Relaxed structures: AgZn2AlO4

In AgZn2AlO4, one Al atom in 4 was replaced by Ge or Pb. All runs used one cell of 32 atoms, in which the atoms and the lattice relaxed.

AgZn2AlO4 (I-42m), relaxed in PBEsol:
{"group": "I-42m", "cell": {"a": 4.772, "c": 8.477}, "sites": [["Ag", "2a", 0, 0, 0], ["Al", "2b", 0, 0, 0.5], ["O", "8i", 0.2045, 0.2045, 0.3684], ["Zn", "4d", 0, 0.5, 0.25]]}

AgZn2AlO4 (I-42m), relaxed in r2SCAN+rVV10:
{"group": "I-42m", "cell": {"a": 4.811, "c": 8.289}, "sites": [["Ag", "2a", 0, 0, 0], ["Al", "2b", 0, 0, 0.5], ["O", "8i", 0.2028, 0.2028, 0.3676], ["Zn", "4d", 0, 0.5, 0.25]]}

Ge substituting for Al in AgZn2AlO4 (I-42m), 1 in 4, relaxed in r2SCAN:
{"group": "I-4m2", "cell": {"a": 6.866, "c": 16.705}, "sites": [["Ag", "4e", 0, 0, 0.2504], ["Ag", "4f", 0, 0.5, 0.5033], ["Al", "2a", 0, 0, 0], ["Al", "2c", 0, 0.5, 0.25], ["Al", "2d", 0, 0.5, 0.75], ["Ge", "2b", 0, 0, 0.5], ["O", "8i", 0, 0.2018, 0.9342], ["O", "8i", 0, 0.202, 0.4337], ["O", "8i", 0, 0.2982, 0.6839], ["O", "8i", 0, 0.299, 0.1836], ["Zn", "16j", 0.2442, 0.2484, 0.8728]]}

Ge substituting for Al in AgZn2AlO4 (I-42m), 1 in 4, relaxed in PBEsol:
{"group": "I-4m2", "cell": {"a": 6.804, "c": 16.934}, "sites": [["Ag", "4e", 0, 0, 0.2499], ["Ag", "4f", 0, 0.5, 0.504], ["Al", "2a", 0, 0, 0], ["Al", "2c", 0, 0.5, 0.25], ["Al", "2d", 0, 0.5, 0.75], ["Ge", "2b", 0, 0, 0.5], ["O", "8i", 0, 0.2038, 0.9345], ["O", "8i", 0, 0.2048, 0.4339], ["O", "8i", 0, 0.2958, 0.6843], ["O", "8i", 0, 0.297, 0.1838], ["Zn", "16j", 0.2444, 0.2487, 0.8729]]}

Ge substituting for Al in AgZn2AlO4 (I-42m), 1 in 4, relaxed in r2SCAN+rVV10:
{"group": "I-4m2", "cell": {"a": 6.856, "c": 16.577}, "sites": [["Ag", "4e", 0, 0, 0.2503], ["Ag", "4f", 0, 0.5, 0.503], ["Al", "2a", 0, 0, 0], ["Al", "2c", 0, 0.5, 0.25], ["Al", "2d", 0, 0.5, 0.75], ["Ge", "2b", 0, 0, 0.5], ["O", "8i", 0, 0.2022, 0.4334], ["O", "8i", 0, 0.2023, 0.9341], ["O", "8i", 0, 0.2978, 0.6838], ["O", "8i", 0, 0.2987, 0.1834], ["Zn", "16j", 0.2443, 0.2484, 0.8728]]}

Pb substituting for Al in AgZn2AlO4 (I-42m), 1 in 4, spin-polarized, relaxed in r2SCAN:
{"group": "I-4m2", "cell": {"a": 6.816, "c": 17.484}, "sites": [["Ag", "4e", 0, 0, 0.2576], ["Ag", "4f", 0, 0.5, 0.5051], ["Al", "2a", 0, 0, 0], ["Al", "2c", 0, 0.5, 0.25], ["Al", "2d", 0, 0.5, 0.75], ["O", "8i", 0, 0.2, 0.934], ["O", "8i", 0, 0.2379, 0.4183], ["O", "8i", 0, 0.2899, 0.1903], ["O", "8i", 0, 0.3025, 0.6843], ["Pb", "2b", 0, 0, 0.5], ["Zn", "16j", 0.2397, 0.2425, 0.8689]]}

Pb substituting for Al in AgZn2AlO4 (I-42m), 1 in 4, spin-polarized, relaxed in PBEsol (doubtful):
{"group": "I-4m2", "cell": {"a": 6.759, "c": 17.671}, "sites": [["Ag", "4e", 0, 0, 0.2558], ["Ag", "4f", 0, 0.5, 0.5055], ["Al", "2a", 0, 0, 0], ["Al", "2c", 0, 0.5, 0.25], ["Al", "2d", 0, 0.5, 0.75], ["O", "8i", 0, 0.2019, 0.9342], ["O", "8i", 0, 0.2393, 0.4199], ["O", "8i", 0, 0.2888, 0.19], ["O", "8i", 0, 0.3, 0.6846], ["Pb", "2b", 0, 0, 0.5], ["Zn", "16j", 0.2398, 0.2433, 0.8692]]}

Pb substituting for Al in AgZn2AlO4 (I-42m), 1 in 4, spin-polarized, relaxed in r2SCAN+rVV10:
{"group": "I-4m2", "cell": {"a": 6.803, "c": 17.368}, "sites": [["Ag", "4e", 0, 0, 0.2575], ["Ag", "4f", 0, 0.5, 0.5052], ["Al", "2a", 0, 0, 0], ["Al", "2c", 0, 0.5, 0.25], ["Al", "2d", 0, 0.5, 0.75], ["O", "8i", 0, 0.2003, 0.934], ["O", "8i", 0, 0.2382, 0.4182], ["O", "8i", 0, 0.2895, 0.1903], ["O", "8i", 0, 0.3022, 0.6841], ["Pb", "2b", 0, 0, 0.5], ["Zn", "16j", 0.2395, 0.2426, 0.8689]]}
